Crystal record: Pb2HgSTe2 (Imm2)

Pb2HgSTe2 was modelled from Cd2HgSTe2 (Imm2; itself made from CdTe by substitution) by replacing Cd by Pb.

The geometry is from r2SCAN (our DFT code, 500 eV cutoff) under symmetry constraints. Values from the hybrid HSE06 (VASP), PBEsol (our DFT code) and the machine-learned potential MACE-MPA-0 follow a separate relaxation.

Computing times, on virtual CPUs of a shared AMD EPYC server
Method | k-points | One run
r2SCAN (our DFT code) | 6×6×6 | 85 s on 1 CPU
r2SCAN (GPAW) | 6×6×6 | not given
PBEsol (our DFT code) | 6×6×6 | 49 s on 1 CPU
revTPSS (VASP) | 6×6×6 | not given
TASK (GPAW) | 6×6×6 | not given
HISS (our DFT code) | 4×4×4 | 70 s on 2 CPUs
HSE06 (VASP) | 4×4×4 | not given
MACE-MPA-0 | n/a | under 1 s on 1 CPU
One run is the wall time to compute the 6-atom cell from scratch, at fixed geometry with those k-points, plus any analysis of its bands, orbitals and charges, which differs between methods. Semilocal runs correct the energies, forces and stresses of HISS (our DFT code) and HSE06 (VASP) for a coarse k-mesh, and a single run's time leaves them out.

An atom moved by 0.9 Å as the cell relaxed, so its bonds may not be those that it was built with. The cell's proportions changed by 96% as it relaxed. A machine-learned potential finds that this structure, once disturbed, distorts and gains at least 45 meV per atom. The formation energy's elemental references include the S8 molecule.

Property | r2SCAN | HSE06 | PBEsol | MACE-MPA-0
Formation energy (eV/atom) | −0.335 | −0.276 | −0.250 | −0.283
Volume per atom (Å³) | 30.26 | 30.14 | 28.66 | 32.13
Highest TO phonon at Γ (cm⁻¹) | 157 | n/a | 154 | 178

It has no band gap in r2SCAN. It has none in HISS or HSE06 either.

At 0 K, r2SCAN finds it unstable, with imaginary vibration at the zone centre (down to 52i cm⁻¹).

Orthorhombic, Imm2 (No. 44), with a = 4.477 Å, b = 6.093 Å, c = 13.312 Å
S 2b (1/2, 0, 0.1282)
Pb 2a (0, 0, 0.2639), 2a (0, 0, 0.6242)
Te 2b (0, 1/2, 0.3092), 2b (1/2, 0, 0.4597)
Hg 2a (0, 0, 0.9647)

Hg has 2 S at 3.12 and 4 Te at 3.05 Å.